Relaxed structures: Bi2S2Se

In Bi2S2Se, every Bi atom was replaced by P, As or Sb. Each began in the structure of Bi2S2Se, and the atoms and the lattice relaxed within its symmetry.

P2S2Se (Immm), unstable to distortion according to a learned potential, relaxed in PBEsol (VASP):
{"group": "Immm", "cell": {"a": 3.455, "b": 4.866, "c": 10.698}, "sites": [["P", "4j", 0, 0.5, 0.3249], ["S", "4i", 0, 0, 0.3264], ["Se", "2a", 0, 0, 0]]}
